Tetragonal YNiHgGe2 from first principles

YNiHgGe2 was derived from YNiZnSi2 (I-4m2) by replacing Zn by Hg, then replacing Si by Ge.

Structure relaxed by r2SCAN in our DFT code. Relaxed separately: the hybrid HSE06 (our DFT code), PBEsol (our DFT code) and the machine-learned potential SevenNet-l3i5.

Computing times, on virtual CPUs of a shared AMD EPYC server
Method | k-points | One run
r2SCAN (our DFT code) | 9×9×9 | 57 s on 1 CPU
PBEsol (our DFT code) | 9×9×9 | 35 s on 1 CPU
SCAN (VASP) | 9×9×9 | not given
HSE06 (our DFT code) | 7×7×7 | 59 s on 4 CPUs
HISS (our DFT code) | 7×7×7 | 57 s on 4 CPUs
SevenNet-l3i5 | n/a | under 1 s on 1 CPU
PBEsol+DMFT (w2dynamics) | 10×10×10 | not given
One run is the wall time to compute the 5-atom cell from scratch, at fixed geometry with those k-points, plus any analysis of its bands, orbitals and charges, which differs between methods. DMFT's k-points and times are for primitive cells, which can have fewer atoms, and one run covers its bands and all the iterations of its loop.

The properties listed below are for a state with no moment on Ni. HSE06 tends to make a metal's bands too wide and its moments too large, so a GGA is often nearer to measurement. The density of states is a broadened average over interpolated bands, and can be 20% or more from the value at the Fermi level itself.

Property | r2SCAN | HSE06 | PBEsol | SevenNet-l3i5
Formation energy (eV/atom) | −0.319 | −0.380 | −0.383 | −0.292
Volume per atom (Å³) | 18.59 | 18.53 | 18.17 | 19.29
Bulk modulus (GPa) | n/a | 100 | 103 | n/a
Density of states at E_F (states/eV per atom) | 0.24 | 0.19 | 0.26 | n/a
Shear modulus (GPa) | n/a | n/a | 30 | n/a
Debye temperature from elasticity (K) | n/a | n/a | 233 | n/a
Highest phonon at Γ (cm⁻¹) | 272 | 283 | 277 | 238

It has no band gap in r2SCAN, and the states at the Fermi level are mainly Ni d, Y d and Ge p. It has none in HSE06 or HISS either. Dynamical mean-field theory (PBEsol+DMFT in w2dynamics; U = 8.5 eV and J = 0.93 eV on Ni d) describes the paramagnet at 600 K. Such results depend on U and J. The paramagnet is a Fermi liquid. It has a mass enhancement of 1.2 and no large unscreened d moment.

At 0 K, r2SCAN finds no imaginary vibration at the zone centre, though local-orbital LDA in the program CP2K finds a vibration that is very soft or unstable.

The crystal is tetragonal, I-4m2 (No. 119), with a = 4.138 Å, c = 10.856 Å. Its sites are Ge 4e (0, 0, 0.3885); Ni 2c (0, 1/2, 1/4); Hg 2d (1/2, 0, 1/4); Y 2a (0, 0, 0).